Relaxed structures: GeSi3O8

One point defect at a time was put into GeSi3O8: Ge-on-Si antisite (site 2 of 2); F interstitial; Cu interstitial. The perfect cell has 24 atoms. Its lattice was held, and the atoms relaxed.

A neutral Ge-on-Si antisite (site 2 of 2) in GeSi3O8 (C2), 24-atom cell, relaxed in PBEsol (VASP):
{"group": "C2", "cell": {"a": 15.694, "b": 7.11, "c": 7.115, "beta": 116.7}, "sites": [["Ge", "2a", 0, 0.0579, 0], ["Ge", "4c", 0.2498, 0.4417, 0.2505], ["O", "4c", 0.0322, 0.6958, 0.7059], ["O", "4c", 0.0336, 0.2032, 0.2178], ["O", "4c", 0.0916, 0.4346, 0.5327], ["O", "4c", 0.0989, 0.9253, 0.0341], ["O", "4c", 0.1476, 0.566, 0.0872], ["O", "4c", 0.1507, 0.0808, 0.6047], ["O", "4c", 0.2197, 0.7878, 0.9001], ["O", "4c", 0.2213, 0.3051, 0.4177], ["Si", "2b", 0, 0.5616, 0.5], ["Si", "4c", 0.124, 0.7445, 0.9277], ["Si", "4c", 0.1246, 0.2556, 0.4394]]}

A neutral F interstitial in GeSi3O8 (C2), 24-atom cell, spin-polarized, relaxed in PBEsol (VASP):
25
Lattice="0 7.1098 0 -7.1152 0 -0.0161 -3.5417 -3.5549 7.0023" pbc="T T T"
Ge -7.089 5.605 0.033
Ge -3.479 2.112 0.205
O -1.297 6.672 0.432
O -4.941 3.041 0.454
O -3.405 0.779 1.408
F -2.305 2.916 1.369
O -6.712 4.728 1.482
Si -2.165 -0.214 1.795
Si -5.732 3.465 1.802
O -6.724 2.26 2.224
O -2.871 5.529 2.273
O -8.36 0.352 2.997
O -4.733 3.811 3.04
Si -7.14 1.317 3.459
Si -3.494 4.736 3.537
O -5.795 0.438 3.768
O -2.336 3.85 4.222
O -4.032 -1.325 4.66
O -7.543 2.164 4.777
Si -4.913 -0.037 5.048
Si -8.398 3.42 5.36
O -3.93 1.111 5.635
O -7.376 -2.5 5.791
O -6.093 -0.337 6.123
O -9.215 2.984 6.694

A neutral Cu interstitial in GeSi3O8 (C2), 24-atom cell, spin-polarized, relaxed in PBEsol (VASP):
25
Lattice="0 7.1098 0 -7.1152 0 -0.0161 -3.5417 -3.5549 7.0023" pbc="T T T"
Ge -3.379 2.021 0.217
O -1.347 6.757 0.36
O -4.885 2.974 0.486
Cu -1.336 3.053 0.876
O -6.848 4.655 1.142
O -3.555 0.659 1.447
Si -2.229 -0.221 1.741
Si -5.763 3.543 1.693
O -6.968 2.462 2.141
O -2.744 5.416 2.211
O -8.409 0.411 2.916
O -4.886 4.031 2.97
Si -7.269 1.438 3.417
Si -3.587 4.884 3.5
O -5.872 0.691 3.712
O -2.548 3.964 4.316
O -4.085 -1.038 4.475
O -7.704 2.313 4.695
Si -4.908 0.277 4.954
O -3.813 1.459 5.3
Si -8.459 3.607 5.341
O -7.401 -2.32 5.659
O -5.8 0.081 6.298
O -9.195 3.172 6.738
Ge -3.534 2.239 6.839
